Relaxed structures from a DFT study of Ti on Mg's site in MgO (Fm-3m)

They can include metastable forms, forms that only their symmetry keeps from distorting, and reference structures, such as a clean host or a free molecule. Many lattices were held, and may come from another functional.

A supercell with the defect (31 Mg, 32 O and 1 Ti atoms, charge +2), relaxed in r2SCAN:
64
Lattice="0 8.3859 0 -8.3859 0 0 0 0 8.3859" pbc="T T T"
O -6.398 0.001 0
Mg -4.194 0.001 0
O -1.989 0.001 0
Ti -0.001 0.001 0
O -0.001 1.99 0
Mg -6.253 2.134 0
O -4.194 2.074 0
Mg -2.134 2.134 0
O -6.314 4.194 0
Mg -4.194 4.194 0
O -2.073 4.194 0
Mg -0.001 4.194 0
Mg -6.253 6.253 0
O -4.194 6.314 0
Mg -2.134 6.253 0
O -0.001 6.398 0
O -0.001 0.001 1.989
Mg -6.253 0.001 2.133
O -4.194 0.001 2.073
Mg -2.134 0.001 2.134
O -6.303 2.084 2.083
Mg -4.194 2.106 2.105
O -2.084 2.084 2.083
Mg -0.001 2.134 2.133
Mg -6.281 4.194 2.105
O -4.194 4.194 2.087
Mg -2.106 4.194 2.105
O -0.001 4.194 2.073
O -6.304 6.303 2.083
Mg -4.194 6.281 2.105
O -2.084 6.304 2.083
Mg -0.001 6.253 2.133
O -6.314 0.001 4.193
Mg -4.194 0.001 4.193
O -2.073 0.001 4.193
Mg -0.001 0.001 4.193
Mg -6.281 2.106 4.193
O -4.194 2.088 4.193
Mg -2.106 2.106 4.193
O -0.001 2.074 4.193
O -6.3 4.194 4.193
Mg -4.194 4.194 4.193
O -2.088 4.194 4.193
Mg -0.001 4.194 4.193
Mg -6.281 6.281 4.193
O -4.194 6.3 4.193
Mg -2.106 6.281 4.193
O -0.001 6.314 4.193
Mg -6.253 0.001 6.253
O -4.194 0.001 6.313
Mg -2.134 0.001 6.253
O -6.303 2.084 6.303
Mg -4.194 2.106 6.281
O -2.084 2.084 6.303
Mg -0.001 2.134 6.252
Mg -6.281 4.194 6.281
O -4.194 4.194 6.299
Mg -2.106 4.194 6.281
O -0.001 4.194 6.313
O -6.303 6.303 6.303
Mg -4.194 6.281 6.281
O -2.084 6.304 6.303
Mg -0.001 6.253 6.252
O -0.001 0.001 6.397

A supercell with the defect (107 Mg, 108 O and 1 Ti atoms, charge +2), relaxed in r2SCAN:
216
Lattice="0 12.5789 0 -12.5789 0 0 0 0 12.5789" pbc="T T T"
O -10.593 0 0
Mg -8.34 0 0
O -6.289 0 0
Mg -4.239 0 0
O -1.986 0 0
Ti 0 0 0
O 0 1.986 0
Mg -10.442 2.138 0
O -8.397 2.08 0
Mg -6.289 2.104 0
O -4.182 2.08 0
Mg -2.137 2.137 0
O -10.499 4.182 0
Mg -8.377 4.202 0
O -6.29 4.188 0
Mg -4.202 4.202 0
O -2.08 4.182 0
Mg 0 4.24 0
Mg -10.476 6.29 0
O -8.391 6.29 0
Mg -6.29 6.29 0
O -4.188 6.29 0
Mg -2.104 6.29 0
O 0 6.29 0
Mg 0 8.339 0
O -10.499 8.397 0
Mg -8.377 8.377 0
O -6.29 8.391 0
Mg -4.202 8.377 0
O -2.08 8.397 0
Mg -10.442 10.442 0
Mg -2.137 10.442 0
O -8.397 10.499 0
Mg -6.29 10.476 0
O -4.182 10.499 0
O 0 10.593 0
O 0 0 1.986
Mg -10.442 0 2.138
O -8.397 0 2.08
Mg -6.29 0 2.103
O -4.182 0 2.08
Mg -2.137 0 2.138
O -10.498 2.081 2.081
Mg -8.377 2.103 2.103
O -6.29 2.092 2.092
Mg -4.202 2.103 2.103
O -2.081 2.081 2.081
Mg 0 2.138 2.137
Mg -10.476 4.202 2.103
O -8.391 4.188 2.091
Mg -6.29 4.196 2.1
O -4.188 4.188 2.091
Mg -2.103 4.202 2.103
O 0 4.182 2.08
O -10.487 6.29 2.092
Mg -8.383 6.29 2.1
O -6.29 6.29 2.094
Mg -4.196 6.29 2.1
O -2.092 6.29 2.092
Mg 0 6.29 2.104
Mg -10.476 8.377 2.103
O -8.391 8.391 2.091
Mg -6.29 8.383 2.1
O -4.188 8.391 2.091
Mg -2.103 8.377 2.103
O 0 8.397 2.08
Mg 0 10.442 2.137
O -10.499 10.498 2.081
Mg -8.377 10.476 2.103
O -6.29 10.487 2.092
Mg -4.202 10.476 2.103
O -2.081 10.499 2.081
O -10.499 0 4.182
Mg -8.377 0 4.202
O -6.29 0 4.188
Mg -4.202 0 4.202
O -2.08 0 4.182
Mg 0 0 4.24
Mg -10.476 2.103 4.202
O -8.391 2.091 4.188
Mg -6.29 2.1 4.196
O -4.188 2.091 4.188
Mg -2.103 2.103 4.202
O 0 2.08 4.182
O -10.488 4.188 4.188
Mg -8.383 4.196 4.196
O -6.29 4.191 4.19
Mg -4.196 4.196 4.196
O -2.091 4.188 4.188
Mg 0 4.202 4.202
Mg -10.479 6.29 4.196
O -8.389 6.29 4.19
Mg -6.29 6.29 4.195
O -4.191 6.29 4.19
Mg -2.1 6.29 4.196
O 0 6.29 4.188
O -10.488 8.391 4.188
Mg -8.384 8.384 4.196
O -6.29 8.389 4.19
Mg -4.196 8.384 4.196
O -2.091 8.391 4.188
Mg 0 8.377 4.202
Mg -10.476 10.476 4.202
O -8.391 10.488 4.188
Mg -6.29 10.48 4.196
O -4.188 10.488 4.188
Mg -2.103 10.476 4.202
O 0 10.499 4.182
Mg -10.476 0 6.289
O -8.391 0 6.289
Mg -6.29 0 6.289
O -4.188 0 6.289
Mg -2.104 0 6.289
O 0 0 6.29
O -10.487 2.092 6.289
Mg -8.383 2.1 6.29
O -6.29 2.094 6.289
Mg -4.196 2.1 6.29
O -2.092 2.092 6.289
Mg 0 2.104 6.29
Mg -10.479 4.196 6.29
O -8.389 4.191 6.289
Mg -6.29 4.195 6.289
O -4.191 4.191 6.289
Mg -2.1 4.196 6.29
O 0 4.188 6.289
O -10.485 6.29 6.289
Mg -8.384 6.29 6.289
O -6.29 6.29 6.289
Mg -4.195 6.29 6.289
O -2.094 6.29 6.289
Mg 0 6.29 6.289
Mg -10.479 8.383 6.289
O -8.389 8.389 6.289
Mg -6.29 8.384 6.289
O -4.191 8.389 6.289
Mg -2.1 8.383 6.289
O 0 8.391 6.289
O -10.487 10.487 6.289
Mg -8.383 10.479 6.289
O -6.29 10.485 6.289
Mg -4.196 10.479 6.289
O -2.092 10.487 6.289
Mg 0 10.476 6.289
Mg 0 0 8.339
O -10.499 0 8.397
Mg -8.377 0 8.377
O -6.29 0 8.391
Mg -4.202 0 8.377
O -2.08 0 8.397
Mg -10.476 2.103 8.377
O -8.391 2.091 8.391
Mg -6.29 2.1 8.383
O -4.188 2.091 8.391
Mg -2.103 2.103 8.377
O 0 2.08 8.397
O -10.488 4.188 8.391
Mg -8.383 4.196 8.383
O -6.29 4.191 8.389
Mg -4.196 4.196 8.383
O -2.091 4.188 8.391
Mg 0 4.202 8.377
Mg -10.479 6.29 8.383
O -8.389 6.29 8.388
Mg -6.29 6.29 8.384
O -4.191 6.29 8.388
Mg -2.1 6.29 8.383
O 0 6.29 8.391
O -10.488 8.391 8.391
Mg -8.383 8.383 8.383
O -6.29 8.389 8.388
Mg -4.196 8.383 8.383
O -2.091 8.391 8.391
Mg 0 8.377 8.377
Mg -10.476 10.476 8.377
O -8.391 10.488 8.391
Mg -6.29 10.479 8.383
O -4.188 10.488 8.391
Mg -2.103 10.476 8.377
O 0 10.499 8.397
Mg -10.442 0 10.441
Mg -2.137 0 10.441
Mg 0 2.137 10.442
Mg 0 10.442 10.441
O -8.397 0 10.499
Mg -6.29 0 10.475
O -4.182 0 10.498
O -10.498 2.081 10.498
Mg -8.377 2.103 10.476
O -6.29 2.092 10.487
Mg -4.202 2.103 10.476
O -2.081 2.081 10.498
Mg -10.476 4.202 10.476
O -8.391 4.188 10.488
Mg -6.29 4.196 10.479
O -4.188 4.188 10.488
Mg -2.103 4.202 10.476
O 0 4.182 10.499
O -10.487 6.29 10.487
Mg -8.383 6.29 10.479
O -6.29 6.29 10.485
Mg -4.196 6.29 10.479
O -2.092 6.29 10.487
Mg 0 6.29 10.475
Mg -10.476 8.377 10.476
O -8.391 8.391 10.488
Mg -6.29 8.383 10.479
O -4.188 8.391 10.488
Mg -2.103 8.377 10.476
O 0 8.397 10.499
O -10.498 10.498 10.498
Mg -8.377 10.476 10.476
O -6.29 10.487 10.487
Mg -4.202 10.476 10.476
O -2.081 10.498 10.498
O 0 0 10.593

A supercell with the defect (31 Mg, 32 O and 1 Ti atoms, charge +2), relaxed in HSE06 with r2SCAN's correction to the forces for the k-mesh:
64
Lattice="0 8.3936 0 -8.3936 0 0 0 0 8.3936" pbc="T T T"
O -6.414 0.001 0
Mg -4.197 0.001 0
O -1.981 0.001 0
Ti -0.001 0.001 0
O -0.001 1.981 0
Mg -6.259 2.136 0
O -4.197 2.074 0
Mg -2.136 2.136 0
O -6.321 4.198 0
Mg -4.198 4.197 0
O -2.074 4.198 0
Mg -0.001 4.197 0
Mg -6.259 6.259 0
O -4.197 6.321 0
Mg -2.136 6.259 0
O -0.001 6.414 0
O -0.001 0.001 1.98
Mg -6.259 0.001 2.136
O -4.197 0.001 2.073
Mg -2.136 0.001 2.136
O -6.309 2.086 2.086
Mg -4.197 2.108 2.107
O -2.086 2.086 2.086
Mg -0.001 2.136 2.136
Mg -6.287 4.197 2.107
O -4.197 4.197 2.088
Mg -2.108 4.197 2.107
O -0.001 4.198 2.073
O -6.309 6.309 2.086
Mg -4.197 6.287 2.107
O -2.086 6.309 2.086
Mg -0.001 6.259 2.135
O -6.321 0.001 4.197
Mg -4.198 0.001 4.197
O -2.074 0.001 4.197
Mg -0.001 0.001 4.197
Mg -6.287 2.108 4.197
O -4.197 2.089 4.197
Mg -2.108 2.108 4.197
O -0.001 2.074 4.197
O -6.306 4.197 4.197
Mg -4.197 4.197 4.197
O -2.089 4.197 4.197
Mg -0.001 4.197 4.197
Mg -6.287 6.287 4.197
O -4.197 6.306 4.197
Mg -2.108 6.287 4.197
O -0.001 6.321 4.197
Mg -6.259 0.001 6.258
O -4.197 0.001 6.32
Mg -2.136 0.001 6.258
O -6.309 2.086 6.308
Mg -4.197 2.108 6.286
O -2.086 2.086 6.308
Mg -0.001 2.136 6.258
Mg -6.287 4.197 6.286
O -4.197 4.197 6.305
Mg -2.108 4.197 6.286
O -0.001 4.197 6.32
O -6.309 6.309 6.308
Mg -4.197 6.287 6.286
O -2.086 6.309 6.308
Mg -0.001 6.259 6.258
O -0.001 0.001 6.413

A supercell with the defect (31 Mg, 32 O and 1 Ti atoms, charge +2), relaxed in PBEsol with r2SCAN's correction to the forces for the k-mesh:
64
Lattice="0 8.4158 0 -8.4158 0 0 0 0 8.4158" pbc="T T T"
O -6.428 0.001 0
Mg -4.208 0.001 0
O -1.99 0.001 0
Ti -0.001 0.001 0
O -0.001 1.99 0
Mg -6.277 2.14 0
O -4.209 2.08 0
Mg -2.14 2.14 0
O -6.337 4.209 0
Mg -4.209 4.209 0
O -2.08 4.209 0
Mg -0.001 4.208 0
Mg -6.277 6.277 0
O -4.209 6.337 0
Mg -2.14 6.277 0
O -0.001 6.428 0
O -0.001 0.001 1.989
Mg -6.277 0.001 2.139
O -4.209 0.001 2.079
Mg -2.14 0.001 2.139
O -6.326 2.091 2.09
Mg -4.209 2.113 2.112
O -2.091 2.091 2.09
Mg -0.001 2.14 2.139
Mg -6.304 4.209 2.112
O -4.209 4.209 2.094
Mg -2.113 4.209 2.113
O -0.001 4.209 2.079
O -6.326 6.326 2.09
Mg -4.209 6.304 2.113
O -2.091 6.326 2.09
Mg -0.001 6.277 2.139
O -6.337 0.001 4.208
Mg -4.209 0.001 4.208
O -2.08 0.001 4.208
Mg -0.001 0.001 4.208
Mg -6.304 2.113 4.208
O -4.209 2.095 4.208
Mg -2.113 2.113 4.208
O -0.001 2.08 4.208
O -6.322 4.209 4.208
Mg -4.209 4.208 4.208
O -2.095 4.209 4.208
Mg -0.001 4.209 4.208
Mg -6.304 6.304 4.208
O -4.209 6.322 4.208
Mg -2.113 6.304 4.208
O -0.001 6.337 4.208
Mg -6.277 0.001 6.276
O -4.209 0.001 6.336
Mg -2.14 0.001 6.276
O -6.326 2.091 6.325
Mg -4.209 2.113 6.303
O -2.091 2.091 6.325
Mg -0.001 2.14 6.276
Mg -6.304 4.209 6.303
O -4.209 4.209 6.322
Mg -2.113 4.209 6.303
O -0.001 4.209 6.336
O -6.326 6.326 6.325
Mg -4.209 6.304 6.303
O -2.091 6.326 6.325
Mg -0.001 6.277 6.276
O -0.001 0.001 6.427
